Relaxed structures: CaCuO2

In CaCuO2, one Cu atom in 8 was replaced by Co, Zn or Ge. All runs used one cell of 32 atoms, in which the atoms and the lattice relaxed.

CaCuO2 (P4/mmm), relaxed in HSEsol:
{"group": "P4/mmm", "cell": {"a": 3.803, "c": 3.133}, "sites": [["Ca", "1a", 0, 0, 0], ["Cu", "1d", 0.5, 0.5, 0.5], ["O", "2e", 0, 0.5, 0.5]]}

Co substituting for Cu in CaCuO2 (P4/mmm), 1 in 8, spin-polarized, relaxed in r2SCAN:
{"group": "I4/mmm", "cell": {"a": 7.687, "c": 12.638}, "sites": [["Ca", "16m", 0.2479, 0.2479, 0.1257], ["Co", "2b", 0, 0, 0.5], ["Cu", "2a", 0, 0, 0], ["Cu", "4c", 0, 0.5, 0], ["Cu", "4d", 0, 0.5, 0.25], ["Cu", "4e", 0, 0, 0.2521], ["O", "8i", 0, 0.2498, 0], ["O", "8j", 0, 0.2449, 0.5], ["O", "16n", 0, 0.2502, 0.2506]]}

Co substituting for Cu in CaCuO2 (P4/mmm), 1 in 8, spin-polarized, relaxed in PBEsol:
{"group": "I4/mmm", "cell": {"a": 7.639, "c": 12.59}, "sites": [["Ca", "16m", 0.2475, 0.2475, 0.1263], ["Co", "2b", 0, 0, 0.5], ["Cu", "2a", 0, 0, 0], ["Cu", "4c", 0, 0.5, 0], ["Cu", "4d", 0, 0.5, 0.25], ["Cu", "4e", 0, 0, 0.2534], ["O", "8i", 0, 0.2498, 0], ["O", "8j", 0, 0.242, 0.5], ["O", "16n", 0, 0.2503, 0.2508]]}

Zn substituting for Cu in CaCuO2 (P4/mmm), 1 in 8, relaxed in r2SCAN:
{"group": "I4/mmm", "cell": {"a": 7.693, "c": 12.644}, "sites": [["Ca", "16m", 0.2477, 0.2477, 0.1259], ["Cu", "2a", 0, 0, 0], ["Cu", "4c", 0, 0.5, 0], ["Cu", "4d", 0, 0.5, 0.25], ["Cu", "4e", 0, 0, 0.2516], ["O", "8i", 0, 0.2495, 0], ["O", "8j", 0, 0.2542, 0.5], ["O", "16n", 0, 0.2499, 0.2508], ["Zn", "2b", 0, 0, 0.5]]}

Zn substituting for Cu in CaCuO2 (P4/mmm), 1 in 8, relaxed in PBEsol:
{"group": "I4/mmm", "cell": {"a": 7.662, "c": 12.585}, "sites": [["Ca", "16m", 0.2475, 0.2475, 0.1259], ["Cu", "2a", 0, 0, 0], ["Cu", "4c", 0, 0.5, 0], ["Cu", "4d", 0, 0.5, 0.25], ["Cu", "4e", 0, 0, 0.2518], ["O", "8i", 0, 0.2494, 0], ["O", "8j", 0, 0.2544, 0.5], ["O", "16n", 0, 0.2499, 0.2508], ["Zn", "2b", 0, 0, 0.5]]}

Zn substituting for Cu in CaCuO2 (P4/mmm), 1 in 8, relaxed in HSE06:
{"group": "I4/mmm", "cell": {"a": 7.712, "c": 12.693}, "sites": [["Ca", "16m", 0.2475, 0.2475, 0.1262], ["Cu", "2a", 0, 0, 0], ["Cu", "4c", 0, 0.5, 0], ["Cu", "4d", 0, 0.5, 0.25], ["Cu", "4e", 0, 0, 0.2514], ["O", "8i", 0, 0.251, 0], ["O", "8j", 0, 0.2555, 0.5], ["O", "16n", 0, 0.25, 0.2508], ["Zn", "2b", 0, 0, 0.5]]}

Ge substituting for Cu in CaCuO2 (P4/mmm), 1 in 8, relaxed in r2SCAN:
{"group": "I4/mmm", "cell": {"a": 7.731, "c": 12.593}, "sites": [["Ca", "16m", 0.2426, 0.2426, 0.1279], ["Cu", "2a", 0, 0, 0], ["Cu", "4c", 0, 0.5, 0], ["Cu", "4d", 0, 0.5, 0.25], ["Cu", "4e", 0, 0, 0.2599], ["Ge", "2b", 0, 0, 0.5], ["O", "8i", 0, 0.2512, 0], ["O", "8j", 0, 0.2379, 0.5], ["O", "16n", 0, 0.2504, 0.2534]]}

Ge substituting for Cu in CaCuO2 (P4/mmm), 1 in 8, relaxed in PBEsol:
{"group": "I4/mmm", "cell": {"a": 7.696, "c": 12.531}, "sites": [["Ca", "16m", 0.2424, 0.2424, 0.3721], ["Cu", "2b", 0, 0, 0.5], ["Cu", "4c", 0, 0.5, 0], ["Cu", "4d", 0, 0.5, 0.25], ["Cu", "4e", 0, 0, 0.2393], ["Ge", "2a", 0, 0, 0], ["O", "8i", 0, 0.241, 0], ["O", "8j", 0, 0.2509, 0.5], ["O", "16n", 0, 0.2503, 0.2466]]}

Ge substituting for Cu in CaCuO2 (P4/mmm), 1 in 8, relaxed in HSE06:
{"group": "I4/mmm", "cell": {"a": 7.757, "c": 12.64}, "sites": [["Ca", "16m", 0.2425, 0.2425, 0.3718], ["Cu", "2b", 0, 0, 0.5], ["Cu", "4c", 0, 0.5, 0], ["Cu", "4d", 0, 0.5, 0.25], ["Cu", "4e", 0, 0, 0.2417], ["Ge", "2a", 0, 0, 0], ["O", "8i", 0, 0.2338, 0], ["O", "8j", 0, 0.2487, 0.5], ["O", "16n", 0, 0.2518, 0.2469]]}
